Relaxed structures: LaGe

The amount of Ga in LaGe was varied, by putting it in place of one Ge atom in cells of 32, 16 and 8 atoms. In each cell the atoms and the lattice relaxed.

LaGe (Pnma), relaxed in r2SCAN:
{"group": "Pnma", "cell": {"a": 8.533, "b": 4.136, "c": 6.124}, "sites": [["Ge", "4c", 0.0366, 0.25, 0.6314], ["La", "4c", 0.1812, 0.25, 0.1164]]}

LaGe (Pnma), relaxed in HSE06:
{"group": "Pnma", "cell": {"a": 8.527, "b": 4.117, "c": 6.121}, "sites": [["Ge", "4c", 0.037, 0.25, 0.6311], ["La", "4c", 0.1811, 0.25, 0.1165]]}

LaGe (Pnma), relaxed in HISS+SOC:
{"group": "Pnma", "cell": {"a": 8.527, "b": 4.108, "c": 6.117}, "sites": [["Ge", "4c", 0.0367, 0.25, 0.6296], ["La", "4c", 0.181, 0.25, 0.1163]]}

Ga substituting for Ge in LaGe (Pnma), 6.25% Ga, relaxed in r2SCAN:
32
Lattice="0.0014 8.285 6.1252 0.0014 -8.285 6.1252 8.533 0 6.1271" pbc="T T T"
La 2.731 -1.051 3.771
Ga 0.29 1.036 3.837
Ge 0.316 -3.103 3.873
Ge 4.582 1.036 5.324
La 1.547 -7.249 6.825
La 1.54 -3.101 6.842
La 1.556 1.036 6.838
La 1.54 5.173 6.842
Ge 3.951 -5.178 6.926
Ge 3.958 -1.04 6.929
Ge 3.958 3.112 6.929
Ge 8.232 -1.018 8.409
Ge 8.232 3.089 8.409
La 5.823 -3.115 8.469
La 5.803 1.036 8.484
La 5.823 5.186 8.469
La 2.732 -5.163 9.896
La 2.721 -1.035 9.901
La 2.721 3.106 9.901
Ge 0.317 -3.111 9.998
Ge 0.312 1.036 9.993
Ge 4.579 -3.105 11.438
Ge 4.584 1.036 11.447
Ge 4.579 5.177 11.438
La 6.989 -5.176 11.543
La 6.989 -1.046 11.55
La 6.989 3.118 11.55
La 6.989 7.247 11.543
Ge 3.953 -1.036 13.052
Ge 8.215 -1.02 14.506
Ge 8.215 3.091 14.506
La 5.806 1.036 14.6

Ga substituting for Ge in LaGe (Pnma), 6.25% Ga, relaxed in PBEsol:
32
Lattice="0.0016 8.1765 6.0417 0.0016 -8.1765 6.0417 8.4066 0 6.0439" pbc="T T T"
La 2.689 -1.036 3.718
Ge 0.307 -3.069 3.812
Ga 0.283 1.022 3.797
Ge 4.508 1.022 5.249
La 1.523 -7.154 6.734
La 1.516 -3.06 6.742
La 1.531 1.022 6.747
La 1.516 5.104 6.742
Ge 3.894 -5.109 6.832
Ge 3.903 -1.027 6.833
Ge 3.903 3.071 6.833
Ge 8.112 -1.011 8.29
Ge 8.112 3.055 8.29
La 5.734 -3.074 8.355
La 5.717 1.022 8.367
La 5.734 5.118 8.355
La 2.691 -5.096 9.76
La 2.685 -1.018 9.764
La 2.685 3.062 9.764
Ge 0.309 -3.063 9.854
Ge 0.305 1.022 9.86
Ge 4.508 -3.065 11.283
Ge 4.521 1.022 11.293
Ge 4.508 5.109 11.283
La 6.886 -5.109 11.389
La 6.889 -1.036 11.396
La 6.889 3.08 11.396
La 6.886 7.153 11.389
Ge 3.896 -1.023 12.873
Ge 8.098 -1.008 14.315
Ge 8.098 3.053 14.315
La 5.719 1.022 14.403

Ga substituting for Ge in LaGe (Pnma), 6.25% Ga, relaxed in HSE06:
32
Lattice="0.0015 8.2523 6.1231 0.0015 -8.2523 6.1231 8.5286 0 6.1252" pbc="T T T"
La 2.731 -1.05 3.769
Ga 0.295 1.032 3.842
Ge 0.316 -3.091 3.87
Ge 4.579 1.032 5.327
La 1.543 -7.221 6.823
La 1.539 -3.088 6.839
La 1.556 1.032 6.841
La 1.539 5.151 6.839
Ge 3.949 -5.159 6.922
Ge 3.957 -1.035 6.925
Ge 3.957 3.098 6.925
Ge 8.227 -1.019 8.406
Ge 8.227 3.082 8.406
La 5.819 -3.103 8.465
La 5.802 1.032 8.482
La 5.819 5.166 8.465
La 2.732 -5.139 9.893
La 2.72 -1.03 9.899
La 2.72 3.093 9.899
Ge 0.317 -3.098 9.993
Ge 0.309 1.032 9.986
Ge 4.577 -3.093 11.434
Ge 4.582 1.032 11.444
Ge 4.577 5.156 11.434
La 6.984 -5.155 11.537
La 6.985 -1.045 11.546
La 6.985 3.108 11.546
La 6.984 7.218 11.537
Ge 3.95 -1.03 13.045
Ge 8.211 -1.017 14.504
Ge 8.211 3.08 14.504
La 5.805 1.032 14.597

Ga substituting for Ge in LaGe (Pnma), 12.5% Ga, relaxed in r2SCAN:
16
Lattice="0.0004 4.1525 6.1231 0.0004 -4.1525 6.1231 8.53 0 0.0006" pbc="T T T"
Ge 8.223 -1.011 2.281
La 5.798 1.038 2.355
La 2.727 -1.043 3.772
Ga 0.284 1.038 3.841
Ge 4.573 -3.114 5.301
Ge 4.584 1.038 5.333
La 6.983 -1.055 5.422
La 6.983 3.131 5.422
La 1.555 -3.114 6.827
La 1.536 1.038 6.839
Ge 3.954 -1.033 6.921
Ge 3.954 3.109 6.921
Ge 8.223 -1.065 8.404
La 5.825 1.038 8.46
La 2.727 -1.033 9.895
Ge 0.317 1.038 9.982

Ga substituting for Ge in LaGe (Pnma), 12.5% Ga, relaxed in PBEsol:
16
Lattice="0.0015 4.0958 6.04 0.0015 -4.0958 6.04 8.4042 0 0.0021" pbc="T T T"
Ge 8.106 -1.005 2.251
La 5.714 1.024 2.321
La 2.688 -1.028 3.719
Ga 0.277 1.024 3.799
Ge 4.501 -3.072 5.234
Ge 4.516 1.024 5.255
La 6.884 -1.042 5.355
La 6.884 3.089 5.355
La 1.53 -3.072 6.734
La 1.515 1.024 6.745
Ge 3.9 -1.021 6.825
Ge 3.9 3.069 6.825
Ge 8.107 -1.043 8.291
La 5.737 1.024 8.347
La 2.689 -1.02 9.759
Ge 0.309 1.024 9.842

Ga substituting for Ge in LaGe (Pnma), 12.5% Ga, relaxed in HSE06:
16
Lattice="0.0015 4.1384 6.1243 0.0015 -4.1384 6.1243 8.5254 0 0.0021" pbc="T T T"
Ge 8.216 -1.01 2.284
La 5.795 1.035 2.359
La 2.729 -1.041 3.772
Ga 0.29 1.035 3.849
Ge 4.57 -3.104 5.303
Ge 4.585 1.035 5.332
La 6.978 -1.056 5.425
La 6.978 3.125 5.425
La 1.553 -3.104 6.826
La 1.538 1.035 6.844
Ge 3.952 -1.031 6.921
Ge 3.952 3.101 6.921
Ge 8.217 -1.059 8.408
La 5.824 1.035 8.461
La 2.73 -1.028 9.896
Ge 0.319 1.035 9.979

Ga substituting for Ge in LaGe (Pnma), 25% Ga, relaxed in r2SCAN:
8
Lattice="0 4.1669 0 -0.004 0 6.1201 8.5328 0 -0.0054" pbc="T T T"
La 1.548 1.042 0.712
Ge 3.957 3.125 0.789
La 5.812 1.042 2.338
Ge 8.233 3.125 2.296
Ga 0.277 1.042 3.827
La 2.733 3.125 3.765
Ge 4.576 1.042 5.308
La 6.98 3.125 5.425

Ga substituting for Ge in LaGe (Pnma), 25% Ga, relaxed in PBEsol:
8
Lattice="0 4.1085 0 0.0002 0 6.0463 8.394 0 0.0004" pbc="T T T"
La 1.515 1.027 0.703
Ge 3.894 3.081 0.774
La 5.716 1.027 2.31
Ge 8.102 3.081 2.274
La 2.693 3.081 3.715
Ga 0.274 1.027 3.791
Ge 4.503 1.027 5.245
La 6.88 3.081 5.375

Ga substituting for Ge in LaGe (Pnma), 25% Ga, relaxed in HSE06:
8
Lattice="0 4.1588 0 -0.0032 0 6.124 8.5296 0 -0.0043" pbc="T T T"
La 1.548 1.04 0.713
Ge 3.955 3.119 0.788
La 5.812 1.04 2.34
Ge 8.229 3.119 2.298
Ga 0.278 1.04 3.835
La 2.739 3.119 3.767
Ge 4.573 1.04 5.309
La 6.971 3.119 5.43

Ga substituting for Ge in LaGe (Pnma), 25% Ga, relaxed in HISS+SOC:
8
Lattice="0 4.1489 0 -0.0013 0 6.1216 8.5355 0 -0.0017" pbc="T T T"
La 1.55 1.037 0.711
Ge 3.962 3.112 0.781
La 5.814 1.037 2.344
Ge 8.237 3.112 2.307
Ga 0.278 1.037 3.821
La 2.741 3.112 3.767
Ge 4.576 1.037 5.32
La 6.979 3.112 5.428
